Crystal record: Cu5NiSn2 (R3m)

The starting structure is that of Cu3Sn (Fm-3m), with 1/6 of the Cu replaced by Ni in one ordered arrangement.

How was it computed?
Our DFT code relaxed the cell in r2SCAN, with our DFT code's soft PAW datasets, plane waves to 500 eV, Gaussian smearing of 0.1 eV. That geometry also served for the hybrid HSE06 (our DFT code). A copy was also relaxed with PBEsol (our DFT code) and the machine-learned potential PET-OMat-S.

Computing times, on virtual CPUs of a shared Intel Xeon server
Method | k-points | One run
r2SCAN (our DFT code) | 10×10×10 | 4 min on 1 CPU
r2SCAN (VASP) | 10×10×10 | not given
PBEsol (our DFT code) | 10×10×10 | 2.5 min on 1 CPU
OFR2 (VASP) | 10×10×10 | not given
r2SCAN (our DFT code, second run) | 10×10×10 | 2.4 min on 4 CPUs
HSE06 (our DFT code) | 8×8×8 | 86 s on 12 CPUs
PET-OMat-S | n/a | under 1 s on 1 CPU
One run is the wall time to compute the 8-atom cell from scratch, at fixed geometry with those k-points, plus any analysis of its bands, orbitals and charges, which differs between methods.

A machine-learned potential finds that this structure, once disturbed, distorts and gains at least 38 meV per atom. The properties listed below are for a state with no moment on Ni. HSE06 tends to make a metal's bands too wide and its moments too large, so a GGA is often nearer to measurement. The density of states is a broadened average over interpolated bands, and can be 20% or more from the value at the Fermi level itself.

Where are the atoms?
Trigonal, R3m (No. 160, hexagonal axes), with a = 4.267 Å, c = 20.907 Å
Ni 3a (0, 0, 0.6265)
Cu 3a (0, 0, 0.7495), 3a (0, 0, 0.1236), 3a (0, 0, 0.3758), 3a (0, 0, 0.2506), 3a (0, 0, 0.8738)
Sn 3a (0, 0, 0.9974), 3a (0, 0, 0.5026)

What does the calculation predict?
Property | r2SCAN | HSE06 | PBEsol | PET-OMat-S
Formation energy (eV/atom) | 0.037 | n/a | −0.013 | 0.001
Volume per atom (Å³) | 13.74 | n/a | 13.56 | 14.16
Density of states at E_F (states/eV per atom) | 0.30 | 0.23 | 0.31 | n/a

It has no band gap in r2SCAN. It has none in HSE06 either.

What is known of its stability?
At 0 K, PET-OMat-S finds almost no stiffness against one strain. In r2SCAN it is unstable against its elements.